Relaxed structures: PtCoO2

In PtCoO2, a fraction x of the Pt atoms was replaced by Cu. Every composition used one cell of 16 atoms with 4 of these sites, and the atoms and the lattice relaxed.

PtCoO2 (R-3m), relaxed in r2SCAN (VASP):
{"group": "R-3m", "cell": {"a": 2.825, "c": 17.846}, "sites": [["Co", "3a", 0, 0, 0], ["O", "6c", 0, 0, 0.3878], ["Pt", "3b", 0, 0, 0.5]]}

CuPt3Co4O8 (R-3m), relaxed in PBEsol (VASP):
{"group": "R-3m", "cell": {"a": 5.592, "c": 17.673}, "sites": [["Co", "3a", 0, 0, 0], ["Co", "9e", 0, 0.5, 0], ["Cu", "3b", 0, 0, 0.5], ["O", "6c", 0, 0, 0.3894], ["O", "18h", 0.0002, 0.5001, 0.3879], ["Pt", "9d", 0, 0.5, 0.5]]}

CuPtCo2O4 (P2/m), relaxed in r2SCAN (VASP):
{"group": "P2/m", "cell": {"a": 4.885, "b": 2.808, "c": 6.076, "beta": 105.64}, "sites": [["Co", "1a", 0, 0, 0], ["Co", "1e", 0.5, 0.5, 0], ["Cu", "1f", 0, 0.5, 0.5], ["O", "2m", 0.3866, 0, 0.1622], ["O", "2n", 0.1087, 0.5, 0.8278], ["Pt", "1g", 0.5, 0, 0.5]]}

CuPtCo2O4 (P2/m), relaxed in PBEsol (VASP):
{"group": "P2/m", "cell": {"a": 4.852, "b": 2.791, "c": 6.049, "beta": 105.57}, "sites": [["Co", "1a", 0, 0, 0], ["Co", "1e", 0.5, 0.5, 0], ["Cu", "1f", 0, 0.5, 0.5], ["O", "2m", 0.3871, 0, 0.1631], ["O", "2n", 0.1097, 0.5, 0.8293], ["Pt", "1g", 0.5, 0, 0.5]]}

Cu3PtCo4O8 (R-3m), relaxed in r2SCAN (VASP):
{"group": "R-3m", "cell": {"a": 5.641, "c": 17.285}, "sites": [["Co", "3b", 0, 0, 0.5], ["Co", "9d", 0, 0.5, 0.5], ["Cu", "9e", 0, 0.5, 0], ["O", "6c", 0, 0, 0.1134], ["O", "18h", 0.001, 0.5005, 0.1089], ["Pt", "3a", 0, 0, 0]]}

Cu3PtCo4O8 (R-3m), relaxed in PBEsol (VASP):
{"group": "R-3m", "cell": {"a": 5.606, "c": 17.218}, "sites": [["Co", "3b", 0, 0, 0.5], ["Co", "9d", 0, 0.5, 0.5], ["Cu", "9e", 0, 0.5, 0], ["O", "6c", 0, 0, 0.1131], ["O", "18h", 0.0005, 0.5003, 0.1093], ["Pt", "3a", 0, 0, 0]]}

CuCoO2 (R-3m), relaxed in r2SCAN (VASP):
{"group": "R-3m", "cell": {"a": 2.835, "c": 16.925}, "sites": [["Co", "3a", 0, 0, 0], ["Cu", "3b", 0, 0, 0.5], ["O", "6c", 0, 0, 0.391]]}
